Relaxed structures: Sc2Sb2Se3Te3

The amount of Pb in a sheet of Sc2Sb2Se3Te3 was varied, by putting it in place of one Sb atom (3-fold site) in cells of 40 and 20 atoms. In each cell the atoms and the in-plane lattice relaxed.

A sheet of Sc2Sb2Se3Te3, relaxed in r2SCAN:
10
Lattice="4.0946 0 0 0 7.0915 0 0 0 20.0958" pbc="T T F"
Te 0 2.361 6.548
Te 2.047 5.9 6.696
Sc 2.047 1.259 8.144
Sc 0 4.634 8.209
Se 2.047 3.525 9.907
Te 0 0.001 9.982
Sb 0 2.39 11.934
Sb 2.047 5.905 12.061
Se 2.047 1.207 13.422
Se 0 4.731 13.526

A sheet of Sc2Sb2Se3Te3, relaxed in PBEsol:
10
Lattice="4.0342 0 0 0 6.9817 0 0 0 20.0958" pbc="T T F"
Te 0 2.323 6.559
Te 2.017 5.812 6.708
Sc 2.017 1.244 8.17
Sc 0 4.561 8.232
Se 2.017 3.486 9.918
Te 0 6.977 9.97
Sb 0 2.36 11.919
Sb 2.017 5.802 12.023
Se 2.017 1.189 13.413
Se 0 4.646 13.515

Pb substituting for Sb (3-fold site) in a sheet of Sc2Sb2Se3Te3, 12.5% Pb, relaxed in r2SCAN:
40
Lattice="8.1585 7.069 0 -8.1585 7.069 0 0 0 20.0958" pbc="T T F"
Te 0.003 2.356 6.501
Te -4.082 9.425 6.501
Te -0.002 9.434 6.5
Te 4.081 9.434 6.5
Te -6.119 5.876 6.636
Te -2.025 5.884 6.632
Te 2.04 5.891 6.628
Te 6.105 5.884 6.632
Sc -2.037 8.33 8.147
Sc 2.04 8.33 8.143
Sc 6.116 8.33 8.147
Sc -4.064 4.635 8.207
Sc 0.017 4.618 8.217
Sc 4.063 4.618 8.217
Sc -6.119 8.328 8.154
Sc -0.015 11.704 8.207
Se -2.01 3.52 9.841
Se 2.04 3.505 9.843
Se -2.069 10.589 9.841
Te -4.077 7.059 9.93
Te -0.007 7.102 9.946
Te 4.087 7.102 9.946
Se 2.04 10.579 9.865
Te -0.002 14.128 9.93
Sb -0.083 2.397 12.006
Sb -3.997 9.466 12.006
Sb 0.067 9.452 11.964
Sb 4.013 9.452 11.964
Sb -2.067 5.838 12.109
Pb 2.04 5.796 12.115
Sb 6.146 5.838 12.109
Sb -6.119 5.963 12.076
Se -1.997 8.231 13.453
Se 6.076 8.231 13.453
Se -6.119 8.302 13.457
Se 2.04 8.477 13.5
Se -0.225 4.556 13.64
Se 4.304 4.556 13.64
Se -4.107 4.773 13.554
Se 0.028 11.842 13.554

Pb substituting for Sb (3-fold site) in a sheet of Sc2Sb2Se3Te3, 12.5% Pb, relaxed in PBEsol:
40
Lattice="8.0273 6.951 0 -8.0273 6.951 0 0 0 20.0958" pbc="T T F"
Te 0 2.316 6.509
Te -4.013 9.267 6.509
Te 0.003 9.271 6.508
Te 4.011 9.271 6.508
Te -6.02 5.781 6.638
Te -1.996 5.785 6.641
Te 2.007 5.79 6.645
Te 6.01 5.785 6.641
Sc 0.01 4.54 8.24
Sc 4.003 4.54 8.24
Sc -4.005 4.552 8.224
Sc -6.02 8.191 8.172
Sc -2 8.193 8.169
Sc 2.007 8.193 8.171
Sc 6.014 8.193 8.169
Sc -0.008 11.503 8.224
Se 2.007 3.436 9.858
Se -1.991 3.467 9.857
Te -4.007 6.94 9.928
Te -0.008 6.966 9.938
Te 4.022 6.966 9.938
Se -2.023 10.418 9.857
Se 2.007 10.421 9.872
Te -0.006 13.891 9.928
Sb -0.05 2.365 11.965
Sb -6.02 5.824 12.033
Sb -3.963 9.316 11.965
Sb 0.045 9.309 11.955
Sb 3.969 9.309 11.955
Sb -2.01 5.745 12.067
Pb 2.007 5.728 12.135
Sb 6.024 5.745 12.067
Se -1.975 8.104 13.439
Se 5.988 8.104 13.439
Se -6.02 8.159 13.437
Se -4.036 4.671 13.54
Se 2.007 8.337 13.514
Se 0.023 11.622 13.54
Se -0.206 4.488 13.64
Se 4.219 4.488 13.64

Pb substituting for Sb (3-fold site) in a sheet of Sc2Sb2Se3Te3, 25% Pb, relaxed in r2SCAN:
20
Lattice="-4.0225 7.1163 0 -4.0225 -7.1163 0 0 0 20.0958" pbc="T T F"
Te -4.042 -4.683 6.441
Te -4.003 2.433 6.441
Te -6.034 -1.143 6.561
Te -2.011 -1.123 6.573
Sc -6.034 1.309 8.119
Sc -4.016 -2.439 8.211
Sc -2.011 1.294 8.155
Sc -4.029 4.677 8.211
Se -2.011 -3.555 9.745
Se -6.034 -3.546 9.846
Te -8.014 0.045 9.888
Te -4.053 0.045 9.888
Pb -2.011 -1.302 12.026
Sb -4.063 -4.754 12.07
Sb -3.982 2.362 12.07
Sb -6.034 -1.313 12.218
Se -6.034 1.173 13.527
Se -2.011 1.279 13.524
Se -4.141 -2.495 13.671
Se -3.904 4.621 13.671

Pb substituting for Sb (3-fold site) in a sheet of Sc2Sb2Se3Te3, 25% Pb, relaxed in PBEsol:
20
Lattice="-3.9564 6.9976 0 -3.9564 -6.9976 0 0 0 20.0958" pbc="T T F"
Te -3.978 -4.616 6.451
Te -3.935 2.382 6.451
Te -5.935 -1.136 6.575
Te -1.978 -1.111 6.593
Sc -5.935 1.28 8.139
Sc -3.949 -2.407 8.23
Sc -1.978 1.27 8.18
Sc -3.963 4.59 8.23
Se -5.935 3.485 9.772
Se -5.935 -3.487 9.864
Te -7.878 0.029 9.891
Te -3.991 0.029 9.891
Sb -3.99 -4.651 12.025
Pb -1.978 -1.262 12.044
Sb -3.923 2.347 12.025
Sb -5.935 -1.263 12.159
Se -5.935 1.161 13.501
Se -1.978 1.267 13.515
Se -4.07 -2.452 13.66
Se -3.843 4.545 13.66
